Relaxed structures: MgCd3S2Se2

In MgCd3S2Se2, a fraction x of the Cd atoms was replaced by Zn. Every composition used one cell of 8 atoms with 3 of these sites, and the atoms and the lattice relaxed.

MgCd3S2Se2 (Pm), relaxed in PBEsol (our DFT code) (doubtful: the result may have an error that comes from the set-up or the analysis):
{"group": "Pm", "cell": {"a": 7.228, "b": 4.188, "c": 7.234, "beta": 109.33}, "sites": [["Cd", "1a", 0.9963, 0, 0.9905], ["Cd", "1b", 0.001, 0.5, 0.5073], ["Cd", "1b", 0.4974, 0.5, 0.991], ["Mg", "1a", 0.5062, 0, 0.5123], ["S", "1a", 0.6234, 0, 0.8709], ["S", "1b", 0.1251, 0.5, 0.8763], ["Se", "1a", 0.1322, 0, 0.3749], ["Se", "1b", 0.6184, 0.5, 0.3769]]}

MgCd3S2Se2 (Pm), relaxed in PBEsol+U (VASP):
{"group": "Pm", "cell": {"a": 7.236, "b": 4.193, "c": 7.24, "beta": 109.32}, "sites": [["Cd", "1a", 0.9962, 0, 0.9906], ["Cd", "1b", 0.0009, 0.5, 0.5071], ["Cd", "1b", 0.4974, 0.5, 0.9911], ["Mg", "1a", 0.5063, 0, 0.5123], ["S", "1a", 0.6232, 0, 0.8703], ["S", "1b", 0.125, 0.5, 0.8763], ["Se", "1a", 0.1329, 0, 0.3751], ["Se", "1b", 0.618, 0.5, 0.3772]]}

MgCd3S2Se2 (Pm), relaxed in r2SCAN+rVV10 (our DFT code):
{"group": "Pm", "cell": {"a": 7.25, "b": 4.199, "c": 7.255, "beta": 109.37}, "sites": [["Cd", "1a", 0.9908, 0, 0.9959], ["Cd", "1b", 0.5071, 0.5, 0.0007], ["Cd", "1b", 0.9915, 0.5, 0.498], ["Mg", "1a", 0.5112, 0, 0.5057], ["S", "1a", 0.8684, 0, 0.6227], ["S", "1b", 0.8769, 0.5, 0.1255], ["Se", "1a", 0.3758, 0, 0.1337], ["Se", "1b", 0.3783, 0.5, 0.6178]]}

MgCd3S2Se2 (Pm), relaxed in SCAN+rVV10 (VASP):
{"group": "Pm", "cell": {"a": 7.245, "b": 4.189, "c": 7.252, "beta": 109.33}, "sites": [["Cd", "1a", 0.992, 0, 0.9966], ["Cd", "1b", 0.5045, 0.5, 0.9991], ["Cd", "1b", 0.9919, 0.5, 0.4966], ["Mg", "1a", 0.5129, 0, 0.5072], ["S", "1a", 0.869, 0, 0.623], ["S", "1b", 0.8751, 0.5, 0.1245], ["Se", "1a", 0.3762, 0, 0.1359], ["Se", "1b", 0.3785, 0.5, 0.617]]}

MgCd3S2Se2 (Pm), relaxed in HSE06 (our DFT code):
{"group": "Pm", "cell": {"a": 7.296, "b": 4.221, "c": 7.298, "beta": 109.4}, "sites": [["Cd", "1a", 0.9908, 0, 0.9963], ["Cd", "1b", 0.5071, 0.5, 0.001], ["Cd", "1b", 0.9915, 0.5, 0.4977], ["Mg", "1a", 0.5117, 0, 0.5056], ["S", "1a", 0.8685, 0, 0.6228], ["S", "1b", 0.8763, 0.5, 0.1252], ["Se", "1a", 0.3758, 0, 0.1335], ["Se", "1b", 0.3784, 0.5, 0.618]]}

MgCd3S2Se2 (Pm), relaxed in LDA (CP2K):
{"group": "Pm", "cell": {"a": 7.194, "b": 4.171, "c": 7.199, "beta": 109.3}, "sites": [["Cd", "1a", 0.9965, 0, 0.9912], ["Cd", "1b", 0.0015, 0.5, 0.5078], ["Cd", "1b", 0.4979, 0.5, 0.991], ["Mg", "1a", 0.5052, 0, 0.5105], ["S", "1a", 0.6236, 0, 0.8711], ["S", "1b", 0.1254, 0.5, 0.877], ["Se", "1a", 0.1307, 0, 0.3749], ["Se", "1b", 0.6192, 0.5, 0.3764]]}

MgZnCd2S2Se2 (Pm), relaxed in r2SCAN (our DFT code):
{"group": "Pm", "cell": {"a": 7.139, "b": 4.11, "c": 7.173, "beta": 109.5}, "sites": [["Cd", "1b", 0.0049, 0.5, 0.5113], ["Cd", "1b", 0.4958, 0.5, 0.9904], ["Mg", "1a", 0.5048, 0, 0.5124], ["S", "1a", 0.6415, 0, 0.8735], ["S", "1b", 0.1122, 0.5, 0.8881], ["Se", "1a", 0.1278, 0, 0.3565], ["Se", "1b", 0.618, 0.5, 0.3778], ["Zn", "1a", 0.9951, 0, 0.99]]}

MgZnCd2S2Se2 (Pm), relaxed in PBEsol (our DFT code) (doubtful: the result may have an error that comes from the set-up or the analysis):
{"group": "Pm", "cell": {"a": 7.08, "b": 4.085, "c": 7.123, "beta": 109.22}, "sites": [["Cd", "1b", 0.005, 0.5, 0.5112], ["Cd", "1b", 0.4952, 0.5, 0.9902], ["Mg", "1a", 0.5048, 0, 0.5143], ["S", "1a", 0.6421, 0, 0.8762], ["S", "1b", 0.1125, 0.5, 0.887], ["Se", "1a", 0.1265, 0, 0.3552], ["Se", "1b", 0.6185, 0.5, 0.3767], ["Zn", "1a", 0.9955, 0, 0.9891]]}

MgZnCd2S2Se2 (Pm), relaxed in PBEsol+U (VASP):
{"group": "Pm", "cell": {"a": 7.068, "b": 4.079, "c": 7.114, "beta": 109.15}, "sites": [["Cd", "1b", 0.0056, 0.5, 0.5114], ["Cd", "1b", 0.495, 0.5, 0.9905], ["Mg", "1a", 0.5043, 0, 0.5148], ["S", "1a", 0.6442, 0, 0.8765], ["S", "1b", 0.1112, 0.5, 0.8881], ["Se", "1a", 0.1264, 0, 0.3528], ["Se", "1b", 0.6182, 0.5, 0.3774], ["Zn", "1a", 0.9952, 0, 0.9885]]}

MgZnCd2S2Se2 (Pm), relaxed in r2SCAN+rVV10 (our DFT code):
{"group": "Pm", "cell": {"a": 7.107, "b": 4.091, "c": 7.143, "beta": 109.48}, "sites": [["Cd", "1b", 0.0052, 0.5, 0.5117], ["Cd", "1b", 0.4954, 0.5, 0.9901], ["Mg", "1a", 0.5047, 0, 0.5127], ["S", "1a", 0.6416, 0, 0.8738], ["S", "1b", 0.1121, 0.5, 0.8883], ["Se", "1a", 0.1277, 0, 0.3561], ["Se", "1b", 0.618, 0.5, 0.3776], ["Zn", "1a", 0.9952, 0, 0.9898]]}

MgZnCd2S2Se2 (Pm), relaxed in SCAN+rVV10 (VASP):
{"group": "Pm", "cell": {"a": 7.088, "b": 4.091, "c": 7.135, "beta": 109.39}, "sites": [["Cd", "1b", 0.0066, 0.5, 0.5127], ["Cd", "1b", 0.4965, 0.5, 0.9916], ["Mg", "1a", 0.5041, 0, 0.5119], ["S", "1a", 0.6408, 0, 0.8724], ["S", "1b", 0.1119, 0.5, 0.8889], ["Se", "1a", 0.1273, 0, 0.355], ["Se", "1b", 0.6184, 0.5, 0.3786], ["Zn", "1a", 0.9944, 0, 0.9888]]}

MgZnCd2S2Se2 (Pm), relaxed in HSE06 (our DFT code):
{"group": "Pm", "cell": {"a": 7.154, "b": 4.124, "c": 7.187, "beta": 109.44}, "sites": [["Cd", "1b", 0.0042, 0.5, 0.5103], ["Cd", "1b", 0.4962, 0.5, 0.991], ["Mg", "1a", 0.5048, 0, 0.5129], ["S", "1a", 0.6401, 0, 0.8735], ["S", "1b", 0.1133, 0.5, 0.8866], ["Se", "1a", 0.128, 0, 0.3577], ["Se", "1b", 0.6178, 0.5, 0.3781], ["Zn", "1a", 0.9955, 0, 0.9898]]}

MgZnCd2S2Se2 (Pm), relaxed in LDA (CP2K):
{"group": "Pm", "cell": {"a": 7.037, "b": 4.062, "c": 7.081, "beta": 109.19}, "sites": [["Cd", "1b", 0.0072, 0.5, 0.5132], ["Cd", "1b", 0.4941, 0.5, 0.9892], ["Mg", "1a", 0.5047, 0, 0.5116], ["S", "1a", 0.6427, 0, 0.8761], ["S", "1b", 0.1108, 0.5, 0.8896], ["Se", "1a", 0.1255, 0, 0.3551], ["Se", "1b", 0.6205, 0.5, 0.3756], ["Zn", "1a", 0.9945, 0, 0.9896]]}

MgZn2CdS2Se2 (Pm), relaxed in PBEsol+U (VASP):
{"group": "Pm", "cell": {"a": 6.969, "b": 3.986, "c": 6.979, "beta": 110.41}, "sites": [["Cd", "1a", 0.9962, 0, 0.9914], ["Mg", "1a", 0.5067, 0, 0.512], ["S", "1a", 0.6087, 0, 0.8832], ["S", "1b", 0.1385, 0.5, 0.862], ["Se", "1a", 0.1201, 0, 0.3892], ["Se", "1b", 0.6317, 0.5, 0.364], ["Zn", "1b", 0.0023, 0.5, 0.5092], ["Zn", "1b", 0.4959, 0.5, 0.9891]]}

MgZn2CdS2Se2 (Pm), relaxed in SCAN+rVV10 (VASP):
{"group": "Pm", "cell": {"a": 6.992, "b": 3.999, "c": 6.998, "beta": 110.32}, "sites": [["Cd", "1a", 0.9964, 0, 0.9927], ["Mg", "1a", 0.5064, 0, 0.511], ["S", "1a", 0.6094, 0, 0.88], ["S", "1b", 0.1375, 0.5, 0.8632], ["Se", "1a", 0.1226, 0, 0.3893], ["Se", "1b", 0.6301, 0.5, 0.3658], ["Zn", "1b", 0.0017, 0.5, 0.5089], ["Zn", "1b", 0.4959, 0.5, 0.9891]]}

MgZn3S2Se2 (Pm), relaxed in r2SCAN (our DFT code):
{"group": "Pm", "cell": {"a": 6.847, "b": 3.949, "c": 6.876, "beta": 109.42}, "sites": [["Mg", "1a", 0.5046, 0, 0.5136], ["S", "1a", 0.6286, 0, 0.8864], ["S", "1b", 0.1248, 0.5, 0.874], ["Se", "1a", 0.1163, 0, 0.3694], ["Se", "1b", 0.6291, 0.5, 0.3665], ["Zn", "1a", 0.9969, 0, 0.9897], ["Zn", "1b", 0.0033, 0.5, 0.51], ["Zn", "1b", 0.4963, 0.5, 0.9904]]}

MgZn3S2Se2 (Pm), relaxed in PBEsol (our DFT code) (doubtful: the result may have an error that comes from the set-up or the analysis):
{"group": "Pm", "cell": {"a": 6.809, "b": 3.926, "c": 6.848, "beta": 109.39}, "sites": [["Mg", "1a", 0.505, 0, 0.5152], ["S", "1a", 0.6294, 0, 0.8887], ["S", "1b", 0.1247, 0.5, 0.8736], ["Se", "1a", 0.1152, 0, 0.3683], ["Se", "1b", 0.6294, 0.5, 0.3652], ["Zn", "1a", 0.9972, 0, 0.9891], ["Zn", "1b", 0.0036, 0.5, 0.5102], ["Zn", "1b", 0.4955, 0.5, 0.9897]]}

MgZn3S2Se2 (Pm), relaxed in PBEsol+U (VASP):
{"group": "Pm", "cell": {"a": 6.774, "b": 3.903, "c": 6.814, "beta": 109.4}, "sites": [["Mg", "1a", 0.5048, 0, 0.5153], ["S", "1a", 0.6297, 0, 0.8901], ["S", "1b", 0.1246, 0.5, 0.8735], ["Se", "1a", 0.1139, 0, 0.3677], ["Se", "1b", 0.6308, 0.5, 0.3642], ["Zn", "1a", 0.9967, 0, 0.9888], ["Zn", "1b", 0.0042, 0.5, 0.5107], ["Zn", "1b", 0.4954, 0.5, 0.9897]]}

MgZn3S2Se2 (Pm), relaxed in r2SCAN+rVV10 (our DFT code):
{"group": "Pm", "cell": {"a": 6.82, "b": 3.933, "c": 6.851, "beta": 109.41}, "sites": [["Mg", "1a", 0.5047, 0, 0.5141], ["S", "1a", 0.6288, 0, 0.8868], ["S", "1b", 0.1248, 0.5, 0.874], ["Se", "1a", 0.1162, 0, 0.3691], ["Se", "1b", 0.629, 0.5, 0.3662], ["Zn", "1a", 0.997, 0, 0.9895], ["Zn", "1b", 0.0034, 0.5, 0.5101], ["Zn", "1b", 0.496, 0.5, 0.9902]]}

MgZn3S2Se2 (Pm), relaxed in SCAN+rVV10 (VASP):
{"group": "Pm", "cell": {"a": 6.808, "b": 3.924, "c": 6.841, "beta": 109.48}, "sites": [["Mg", "1a", 0.504, 0, 0.5124], ["S", "1a", 0.6271, 0, 0.8852], ["S", "1b", 0.1249, 0.5, 0.8753], ["Se", "1a", 0.1158, 0, 0.3687], ["Se", "1b", 0.6302, 0.5, 0.3667], ["Zn", "1a", 0.9947, 0, 0.9886], ["Zn", "1b", 0.0058, 0.5, 0.5121], ["Zn", "1b", 0.4977, 0.5, 0.991]]}

MgZn3S2Se2 (Pm), relaxed in HSE06 (our DFT code):
{"group": "Pm", "cell": {"a": 6.882, "b": 3.969, "c": 6.91, "beta": 109.43}, "sites": [["Mg", "1a", 0.5046, 0, 0.5136], ["S", "1a", 0.6282, 0, 0.8852], ["S", "1b", 0.1248, 0.5, 0.8741], ["Se", "1a", 0.117, 0, 0.3698], ["Se", "1b", 0.6286, 0.5, 0.3671], ["Zn", "1a", 0.997, 0, 0.9898], ["Zn", "1b", 0.0033, 0.5, 0.5098], ["Zn", "1b", 0.4964, 0.5, 0.9906]]}

MgZn3S2Se2 (Pm), relaxed in LDA (CP2K):
{"group": "Pm", "cell": {"a": 6.754, "b": 3.898, "c": 6.796, "beta": 109.36}, "sites": [["Mg", "1a", 0.5046, 0, 0.5124], ["S", "1a", 0.6291, 0, 0.8891], ["S", "1b", 0.1245, 0.5, 0.8752], ["Se", "1a", 0.1139, 0, 0.3687], ["Se", "1b", 0.6311, 0.5, 0.364], ["Zn", "1a", 0.9964, 0, 0.9893], ["Zn", "1b", 0.0056, 0.5, 0.513], ["Zn", "1b", 0.4948, 0.5, 0.9883]]}
